Relaxed structures: Ti3Mo2Al

Films of Ti3Mo2Al were cut with (110) or (101) faces. Each has the bulk's composition, and bare surfaces. Indices refer to the conventional cell of the ordered crystal (P4/mmm). On the cubic axes of the simpler crystal in which Al and Mo aren't told apart, (110) is of the type {110} and (101) is of the type {310}. The in-plane lattice was held at the bulk's, and all atoms relaxed.

The (110) surface of Ti3Mo2Al (P4/mmm), 9.1 Å film, relaxed in r2SCAN:
24
Lattice="9.2122 0 0 0 4.5647 0 0 0 19.7922" pbc="T T F"
Al 4.606 0 6.331
Mo 1.616 0 6.522
Mo 7.596 0 6.522
Ti 2.963 2.282 6.558
Ti 6.249 2.282 6.558
Ti 0 2.282 6.684
Ti 2.979 0 8.704
Ti 6.234 0 8.704
Ti 0 0 8.78
Mo 1.594 2.282 8.77
Al 4.606 2.282 8.821
Mo 7.618 2.282 8.77
Mo 1.594 0 11.022
Al 4.606 0 10.971
Mo 7.618 0 11.022
Ti 0 2.282 11.012
Ti 2.979 2.282 11.089
Ti 6.234 2.282 11.089
Ti 0 0 13.108
Ti 2.963 0 13.234
Ti 6.249 0 13.234
Mo 1.616 2.282 13.27
Mo 7.596 2.282 13.27
Al 4.606 2.282 13.461

The (110) surface of Ti3Mo2Al (P4/mmm), 9.1 Å film, relaxed in PBEsol:
24
Lattice="9.1356 0 0 0 4.5282 0 0 0 19.7922" pbc="T T F"
Al 4.568 0 6.368
Mo 1.587 0 6.572
Mo 7.549 0 6.572
Ti 2.923 2.264 6.562
Ti 6.213 2.264 6.562
Ti 0 2.264 6.704
Ti 2.961 0 8.719
Ti 6.175 0 8.719
Ti 0 0 8.796
Mo 1.58 2.264 8.78
Al 4.568 2.264 8.807
Mo 7.556 2.264 8.78
Mo 1.58 0 11.012
Al 4.568 0 10.985
Mo 7.556 0 11.012
Ti 0 2.264 10.996
Ti 2.961 2.264 11.073
Ti 6.175 2.264 11.073
Ti 0 0 13.088
Ti 2.923 0 13.23
Ti 6.213 0 13.23
Mo 1.587 2.264 13.22
Mo 7.549 2.264 13.22
Al 4.568 2.264 13.424

The (101) surface of Ti3Mo2Al (P4/mmm), 12.1 Å film, relaxed in r2SCAN:
24
Lattice="9.7613 0 0 0 3.2277 0 0 0 24.0462" pbc="T T F"
Ti 5.952 0 6.686
Mo 1.031 1.614 6.696
Al 3.85 1.614 7.412
Ti 8.853 0 7.566
Ti 1.858 0 8.419
Mo 6.687 1.614 8.431
Ti 4.835 0 9.547
Mo 9.692 1.614 9.5
Ti 7.629 0 10.524
Al 2.763 1.614 10.536
Ti 0.676 0 11.454
Mo 5.594 1.614 11.507
Mo 8.588 1.614 12.539
Ti 3.746 0 12.592
Ti 6.554 0 13.522
Al 1.659 1.614 13.511
Ti 9.348 0 14.499
Mo 4.491 1.614 14.546
Ti 2.564 0 15.627
Mo 7.496 1.614 15.616
Ti 5.33 0 16.481
Al 0.572 1.614 16.634
Ti 8.231 0 17.36
Mo 3.391 1.614 17.35

The (101) surface of Ti3Mo2Al (P4/mmm), 12.1 Å film, relaxed in PBEsol:
24
Lattice="9.6805 0 0 0 3.2019 0 0 0 24.0462" pbc="T T F"
Ti 5.909 0 6.715
Mo 0.989 1.601 6.74
Al 3.799 1.601 7.417
Ti 8.762 0 7.589
Ti 1.823 0 8.455
Mo 6.628 1.601 8.463
Ti 4.781 0 9.547
Mo 9.596 1.601 9.524
Ti 7.558 0 10.54
Al 2.732 1.601 10.545
Ti 0.663 0 11.47
Mo 5.552 1.601 11.502
Mo 8.513 1.601 12.544
Ti 3.723 0 12.576
Ti 6.508 0 13.506
Al 1.653 1.601 13.501
Ti 9.285 0 14.499
Mo 4.47 1.601 14.522
Ti 2.563 0 15.591
Mo 7.438 1.601 15.583
Ti 5.303 0 16.457
Al 0.586 1.601 16.629
Ti 8.157 0 17.331
Mo 3.396 1.601 17.306
